Relaxed structures: MgW2O6

In MgW2O6, one Mg atom in 4 was replaced by Li, Ca or Sr. All runs used one cell of 36 atoms, in which the atoms and the lattice relaxed.

Li substituting for Mg in MgW2O6 (Pmn21), 1 in 4, relaxed in r2SCAN:
36
Lattice="0 -5.3634 -5.1562 0 5.3597 -5.1523 7.461 -0.0019 -5.1543" pbc="T T T"
O 5.908 0.222 -14.124
O 2.211 -0.187 -11.573
O 5.24 -0.197 -11.56
W 5.598 1.367 -10.477
O 3.731 1.462 -9.848
O 6.033 -2.347 -9.544
O 5.995 2.963 -9.486
O 1.553 0.223 -8.97
O 5.952 0.191 -8.993
O 3.733 -1.163 -8.339
O 3.728 4.199 -8.337
W 1.868 -1.355 -7.922
W 5.604 -1.357 -7.893
W 5.593 4.006 -7.92
Mg 3.737 -4.313 -7.827
Mg 3.724 1.049 -7.825
O 0 -1.446 -7.276
O 2.316 -3.007 -6.958
O 5.143 -3.004 -6.962
O 2.318 2.358 -6.96
O 5.145 2.355 -6.956
O 2.221 -0.195 -6.406
O 5.25 -0.186 -6.419
O 0 -4.118 -5.756
O 0 1.195 -5.761
W 1.84 -4.005 -5.326
W 1.863 1.369 -5.322
W 5.621 1.357 -5.324
Li 0 4.081 -5.301
Mg 0 -1.054 -5.243
O 3.73 1.464 -4.694
O 1.428 -2.345 -4.39
O 1.466 2.965 -4.332
O 1.509 0.193 -3.838
W 1.857 -1.355 -2.739
O 0 -1.476 -2.201

Li substituting for Mg in MgW2O6 (Pmn21), 1 in 4, relaxed in PBEsol:
36
Lattice="0 -5.3677 -5.1669 0 5.363 -5.162 7.4589 -0.0024 -5.1644" pbc="T T T"
O 5.902 0.212 -14.162
O 2.206 -0.18 -11.606
O 5.242 -0.191 -11.592
W 5.595 1.366 -10.5
O 3.729 1.454 -9.874
O 6.024 -2.36 -9.552
O 5.984 2.953 -9.493
O 1.557 0.214 -8.997
O 5.948 0.183 -9.02
O 3.732 -1.175 -8.349
O 3.727 4.191 -8.347
W 1.867 -1.355 -7.939
W 5.603 -1.357 -7.913
W 5.592 4.01 -7.937
Mg 3.735 -4.309 -7.839
Mg 3.724 1.056 -7.836
O 0 -1.441 -7.3
O 2.309 -2.998 -6.961
O 5.149 -2.995 -6.964
O 2.31 2.371 -6.961
O 5.15 2.368 -6.958
O 2.217 -0.188 -6.428
O 5.253 -0.178 -6.441
O 0 -4.112 -5.759
O 0 1.21 -5.765
W 1.843 -4.009 -5.339
Mg 0 -1.065 -5.251
W 1.863 1.368 -5.335
W 5.616 1.356 -5.337
Li 0 4.065 -5.312
O 3.73 1.457 -4.71
O 1.435 -2.358 -4.388
O 1.475 2.956 -4.328
O 1.511 0.186 -3.856
W 1.856 -1.354 -2.748
O 0 -1.47 -2.216

Li substituting for Mg in MgW2O6 (Pmn21), 1 in 4, relaxed in HSE06:
36
Lattice="0 -5.3524 -5.1627 0 5.3492 -5.1593 7.4625 -0.0016 -5.161" pbc="T T T"
O 5.886 0.218 -14.152
O 2.182 -0.181 -11.594
O 5.268 -0.189 -11.58
W 5.6 1.36 -10.489
O 3.73 1.452 -9.887
O 6.013 -2.347 -9.546
O 5.972 2.947 -9.484
O 1.576 0.219 -8.991
O 5.928 0.187 -9.009
O 3.732 -1.167 -8.319
O 3.73 4.184 -8.317
Mg 3.74 -4.268 -7.851
W 1.872 -1.345 -7.932
W 5.606 -1.346 -7.902
W 5.59 4.006 -7.93
Mg 3.723 1.083 -7.849
O 0 -1.431 -7.313
O 2.301 -2.992 -6.956
O 5.161 -2.987 -6.962
O 2.301 2.364 -6.96
O 5.161 2.358 -6.954
O 2.195 -0.188 -6.419
O 5.281 -0.18 -6.433
O 0 -4.085 -5.734
O 0 1.215 -5.74
W 1.838 -3.998 -5.333
Mg 0 -1.089 -5.262
W 1.863 1.362 -5.327
W 5.624 1.353 -5.331
Li 0 3.967 -5.325
O 3.733 1.453 -4.726
O 1.45 -2.345 -4.385
O 1.49 2.949 -4.323
O 1.535 0.189 -3.848
W 1.857 -1.345 -2.741
O 0 -1.462 -2.238

Li substituting for Mg in MgW2O6 (Pmn21), 1 in 4, relaxed in HISS:
36
Lattice="0 -5.2944 -5.1634 0 5.2853 -5.1539 7.4776 -0.0046 -5.1587" pbc="T T T"
O 5.88 0.239 -14.108
O 2.131 -0.224 -11.535
O 5.359 -0.242 -11.524
W 5.617 1.329 -10.475
O 3.727 1.433 -9.935
O 6.004 -2.298 -9.561
O 5.953 2.931 -9.508
O 1.598 0.244 -8.949
O 5.872 0.222 -8.942
O 3.731 -1.134 -8.263
O 3.747 4.156 -8.259
Mg 3.72 -4.197 -7.915
W 1.875 -1.331 -7.928
W 5.619 -1.335 -7.881
Mg 3.758 1.092 -7.911
W 5.603 3.958 -7.924
O 0 -1.454 -7.376
O 2.273 -2.978 -6.969
O 5.163 -2.993 -6.997
O 2.314 2.297 -6.992
O 5.204 2.312 -6.964
O 2.118 -0.238 -6.366
O 5.347 -0.22 -6.377
O 0 -4.027 -5.703
O 0 1.187 -5.68
Li 0 3.944 -5.353
W 1.841 -3.953 -5.328
Mg 0 -1.132 -5.334
W 1.861 1.333 -5.317
W 5.637 1.337 -5.323
O 3.751 1.437 -4.777
O 1.474 -2.293 -4.403
O 1.525 2.936 -4.35
O 1.606 0.227 -3.784
W 1.859 -1.33 -2.722
O 0 -1.464 -2.289

Ca substituting for Mg in MgW2O6 (Pmn21), 1 in 4, relaxed in r2SCAN:
36
Lattice="0 -5.3217 -5.3243 0 5.2463 -5.2451 7.619 -0.0377 -5.2847" pbc="T T T"
O 6.054 0.134 -14.472
O 5.899 -0.415 -11.725
W 5.736 1.266 -10.73
O 3.798 1.139 -10.309
O 5.893 -2.366 -9.774
O 5.693 2.874 -9.684
O 1.565 0.172 -9.187
O 5.991 0.211 -9.148
Mg 3.73 -4.143 -8.258
O 3.798 -0.947 -8.216
Mg 3.889 1.141 -8.218
O 3.821 4.337 -8.177
W 1.912 -1.373 -8.092
W 5.736 -1.372 -8.092
W 5.707 3.911 -8.053
O 0 -1.711 -7.907
O 5.224 -3.102 -7.215
O 2.395 2.182 -7.176
O 2.363 -3.036 -7.149
O 5.256 2.248 -7.109
O 5.697 -0.328 -6.484
O 1.72 -0.378 -6.441
O 1.921 4.956 -6.444
O 0 -3.79 -5.823
O 0 1.581 -5.683
Mg 0 -1.533 -5.646
W 1.912 -3.979 -5.486
W 1.883 1.304 -5.446
W 5.707 1.305 -5.447
Ca 0 4.04 -5.317
O 3.821 1.177 -5.024
O 1.726 -2.329 -4.489
O 1.926 2.912 -4.4
O 1.628 0.248 -3.864
W 1.883 -1.334 -2.808
O 0 -1.573 -2.533

Ca substituting for Mg in MgW2O6 (Pmn21), 1 in 4, relaxed in PBEsol:
36
Lattice="0 -5.3221 -5.3234 0 5.2424 -5.2398 7.6145 -0.0399 -5.2816" pbc="T T T"
O 6.04 0.129 -14.462
O 5.879 -0.414 -11.721
W 5.731 1.264 -10.723
O 3.799 1.137 -10.313
O 5.883 -2.371 -9.765
O 5.699 2.87 -9.676
O 1.574 0.169 -9.181
O 5.985 0.203 -9.147
Mg 3.737 -4.147 -8.255
O 3.799 -0.966 -8.215
Mg 3.878 1.135 -8.213
O 3.815 4.316 -8.173
W 1.91 -1.377 -8.087
W 5.732 -1.375 -8.086
W 5.704 3.906 -8.045
O 0 -1.702 -7.896
O 5.227 -3.099 -7.208
O 2.387 2.183 -7.166
O 2.358 -3.039 -7.148
O 5.256 2.243 -7.106
O 5.697 -0.328 -6.48
O 1.735 -0.374 -6.439
O 1.918 4.954 -6.438
O 0 -3.791 -5.812
O 0 1.572 -5.68
Mg 0 -1.527 -5.635
W 1.91 -3.979 -5.485
W 1.883 1.304 -5.442
W 5.705 1.303 -5.444
Ca 0 4.031 -5.317
O 3.816 1.177 -5.032
O 1.732 -2.332 -4.483
O 1.916 2.91 -4.394
O 1.63 0.243 -3.865
W 1.883 -1.335 -2.805
O 0 -1.573 -2.535

Sr substituting for Mg in MgW2O6 (Pmn21), 1 in 4, relaxed in r2SCAN:
36
Lattice="0 -5.3414 -5.3342 0 5.2814 -5.2706 7.6509 -0.03 -5.3024" pbc="T T T"
O 6.031 0.159 -14.516
O 5.881 -0.39 -11.773
W 5.758 1.278 -10.763
O 3.814 1.172 -10.342
O 5.932 -2.368 -9.811
O 5.693 2.866 -9.683
O 1.62 0.189 -9.213
O 5.996 0.218 -9.187
Mg 3.747 -4.156 -8.267
O 3.817 -0.962 -8.266
Mg 3.904 1.156 -8.235
O 3.833 4.349 -8.234
W 1.94 -1.368 -8.11
W 5.758 -1.361 -8.133
W 5.711 3.944 -8.078
O 0 -1.68 -7.906
O 5.265 -3.087 -7.22
O 2.386 2.225 -7.189
O 2.371 -3.021 -7.148
O 5.28 2.29 -7.116
O 1.77 -0.36 -6.471
O 5.661 -0.28 -6.545
O 1.989 5.031 -6.514
O 0 -3.825 -5.825
Mg 0 -1.579 -5.687
O 0 1.537 -5.69
W 1.937 -3.989 -5.498
W 1.893 1.308 -5.46
W 5.714 1.322 -5.466
Sr 0 4.081 -5.336
O 3.837 1.202 -5.04
O 1.719 -2.338 -4.509
O 1.958 2.896 -4.38
O 1.655 0.248 -3.885
W 1.893 -1.331 -2.83
O 0 -1.546 -2.582

Sr substituting for Mg in MgW2O6 (Pmn21), 1 in 4, relaxed in PBEsol (doubtful: this method may have relaxed the cell to another structure than the given one):
36
Lattice="0 -5.459 -5.281 0 5.4218 -5.2422 7.514 -0.0186 -5.2616" pbc="T T T"
O 5.946 0.082 -14.49
O 5.272 -0.117 -11.893
W 5.63 1.362 -10.69
O 3.752 1.352 -10.037
O 5.981 -2.503 -9.73
O 5.901 2.836 -9.478
O 6.026 0.064 -9.331
O 1.568 0.1 -9.228
O 3.754 -1.201 -8.483
O 3.76 4.24 -8.464
W 5.623 -1.394 -8.145
Mg 3.815 -4.344 -7.961
W 1.907 -1.401 -8.033
W 5.607 4.04 -8.013
Mg 3.699 1.096 -7.941
O 0 -1.471 -7.418
O 2.389 -3.017 -7.011
O 5.229 -2.938 -7.008
O 5.125 2.423 -6.992
O 2.285 2.502 -6.988
O 5.375 -0.159 -6.655
O 2.242 -0.098 -6.631
O 2.138 5.281 -6.636
O 0 -4.129 -5.846
O 0 1.407 -5.829
W 1.886 -4.098 -5.46
W 5.628 1.342 -5.44
W 1.884 1.381 -5.429
Sr 0 4.205 -5.425
Mg 0 -1.241 -5.272
O 3.762 1.37 -4.776
O 1.533 -2.485 -4.468
O 1.613 2.855 -4.217
O 1.488 0.083 -4.069
W 1.891 -1.376 -2.884
O 0 -1.524 -2.54

Sr substituting for Mg in MgW2O6 (Pmn21), 1 in 4, relaxed in HSE06:
36
Lattice="0 -5.3296 -5.3235 0 5.276 -5.2663 7.6342 -0.0268 -5.2949" pbc="T T T"
O 6.004 0.16 -14.504
O 5.859 -0.369 -11.77
W 5.747 1.28 -10.745
O 3.804 1.179 -10.338
O 5.91 -2.371 -9.787
O 5.687 2.854 -9.657
O 1.63 0.187 -9.209
O 5.97 0.21 -9.185
Mg 3.745 -4.138 -8.253
O 3.806 -0.967 -8.252
Mg 3.889 1.164 -8.224
O 3.829 4.336 -8.223
W 1.936 -1.359 -8.098
W 5.747 -1.351 -8.122
W 5.698 3.944 -8.07
O 0 -1.651 -7.897
O 5.261 -3.064 -7.197
O 2.374 2.238 -7.168
O 2.344 -2.999 -7.122
O 5.29 2.304 -7.094
O 1.775 -0.342 -6.475
O 5.655 -0.264 -6.547
O 1.979 5.039 -6.519
O 0 -3.82 -5.796
Mg 0 -1.583 -5.674
O 0 1.521 -5.665
W 1.933 -3.981 -5.487
W 1.888 1.307 -5.45
W 5.701 1.322 -5.458
Sr 0 4.07 -5.339
O 3.83 1.206 -5.043
O 1.725 -2.344 -4.492
O 1.947 2.881 -4.362
O 1.664 0.237 -3.89
W 1.888 -1.324 -2.827
O 0 -1.528 -2.598
